Computed properties of TiAuIn (P63/mmc)

TiAuIn was derived from TiPtIn (P63/mmc) by replacing Pt by Au.

Method
The geometry is from r2SCAN (our DFT code, 500 eV cutoff) under symmetry constraints. Values from the hybrid HSE06 (our DFT code) follow a separate relaxation.

Computing times, on virtual CPUs of a shared AMD EPYC server
Method | k-points | One run
r2SCAN (our DFT code) | 9×9×7 | 37 s on 1 CPU
TM (VASP) | 9×9×7 | not given
r2SCAN+rVV10 (our DFT code) | 9×9×7 | 23 s on 1 CPU
HSE06 (our DFT code) | 7×7×6 | 38 s on 4 CPUs
PBEsol+DMFT (w2dynamics) | 12×12×8 | not given
One run is the wall time to compute the 6-atom cell from scratch, at fixed geometry with those k-points, plus any analysis of its bands, orbitals and charges, which differs between methods. DMFT's k-points and times are for primitive cells, which can have fewer atoms, and one run covers its bands and all the iterations of its loop.

The plasma energy is the unscreened one, from the bands' slopes on the Fermi surface, which was sampled on a fine grid of its own, and not on the k-mesh. It is not the plasmon's energy, which is shifted by transitions between bands. Among metals that have been measured, Drude fits to optical data mostly come within 10% of such values for simple and noble metals. They are up to about 40% lower for transition metals and their compounds, and lower still for strongly correlated ones. The mean over directions is a root mean square, and can be far from the value in any one direction: here the values in the basal plane and along c differ by a factor of up to 2.1. Spin-orbit coupling can matter with Au: in tests on metals with 5d elements, it lowered the plasma energy by 5% typically and 17% at most. The resistivity is only the part that phonons cause in a perfect, ordered crystal, by the Boltzmann equation with harmonic phonons and no thermal expansion. In tests, half of 74 compounds measured 1.1 to 2 times r2SCAN's value, or 1.2 to 2.1 times PBEsol's, in part from their defects. A quarter measured more, carbides often several times as much, and a few about a third less than was computed. Spin-orbit coupling is left out, and can matter with Au: in tests with Ta, W, Re, Ir and Pt, leaving it out put the resistivity 4 to 36% low. With a mean free path under about 3 nm a real metal's resistivity begins to saturate. That is left out, and may be why PBEsol puts titanium's and vanadium's about 25% high. Vanadium's is 60% high in r2SCAN, which makes its coupling too strong. The mean over directions is the inverse of the mean conductivity, and is near a polycrystal's value. HSE06 tends to make a metal's bands too wide and its moments too large, so a GGA is often nearer to measurement. A review of the runs doubts the Drude plasma energy (mean over directions) and resistivity from phonons at 300 K (mean over directions) from r2SCAN (our DFT code) and r2SCAN+rVV10 (our DFT code), as a missing or small moment may come from starting with too little spin, or none.

Structure
The crystal is hexagonal (P63/mmc). Its primitive cell in extended XYZ format, in Å:
6
Lattice="4.6544 0 0 -2.3272 4.0309 0 0 0 5.8988" pbc="T T T"
Ti 0 0 0
Ti 0 0 2.949
In 0 2.687 4.424
In 2.327 1.344 1.475
Au 0 2.687 1.475
Au 2.327 1.344 4.424

Properties
Property | Method and value
Formation energy (eV/atom) | r2SCAN gives −0.313, HSE06 gives −0.276
Volume per atom (Å³) | r2SCAN gives 18.45, HSE06 gives 18.41
Resistivity from phonons at 300 K (mean over directions), in μΩ cm | r2SCAN gives 49.7
Drude plasma energy (mean over directions), in eV | r2SCAN gives 4.12

It has no band gap in r2SCAN, and the states at the Fermi level are mainly Ti d. It has none in HSE06 either. Dynamical mean-field theory (PBEsol+DMFT in w2dynamics; U = 3.7 eV and J = 0.57 eV on Ti d) describes the paramagnet at 600 K. Such results depend on U and J. The paramagnet is a Fermi liquid. It has a mass enhancement of 1.5 and no large unscreened d moment.

Stability
At 0 K, r2SCAN finds no imaginary vibration in a supercell of 108 atoms.